Relaxed structures: CO2

In CO2, every O atom was replaced by Se or Te. Each began in the structure of CO2, and the atoms and the lattice relaxed within its symmetry.

CO2 (Cmce), unstable to distortion according to a learned potential, relaxed in r2SCAN+D3(BJ) (VASP):
{"group": "Cmce", "cell": {"a": 5.317, "b": 4.77, "c": 6.419}, "sites": [["C", "4a", 0, 0, 0], ["O", "8f", 0, 0.1977, 0.107]]}

CO2 (Cmce), unstable to distortion according to a learned potential, relaxed in rev-vdW-DF2 (VASP):
{"group": "Cmce", "cell": {"a": 5.42, "b": 4.866, "c": 6.517}, "sites": [["C", "4a", 0, 0, 0], ["O", "8f", 0, 0.1951, 0.1061]]}

CO2 (Cmce), unstable to distortion according to a learned potential, relaxed in r2SCAN+rVV10 (VASP):
{"group": "Cmce", "cell": {"a": 5.231, "b": 4.708, "c": 6.376}, "sites": [["C", "4a", 0, 0, 0], ["O", "8f", 0, 0.1998, 0.1084]]}

CSe2 (Cmce), relaxed in r2SCAN+D3(BJ) (VASP):
{"group": "Cmce", "cell": {"a": 6.635, "b": 5.844, "c": 8.925}, "sites": [["C", "4a", 0, 0, 0], ["Se", "8f", 0, 0.2171, 0.126]]}

CSe2 (Cmce), relaxed in rev-vdW-DF2 (VASP):
{"group": "Cmce", "cell": {"a": 6.528, "b": 5.762, "c": 8.979}, "sites": [["C", "4a", 0, 0, 0], ["Se", "8f", 0, 0.2195, 0.1284]]}

CTe2 (Cmce), relaxed in r2SCAN+rVV10 (VASP):
{"group": "Cmce", "cell": {"a": 6.975, "b": 6.319, "c": 9.152}, "sites": [["C", "4a", 0, 0, 0], ["Te", "8f", 0, 0.2348, 0.1314]]}
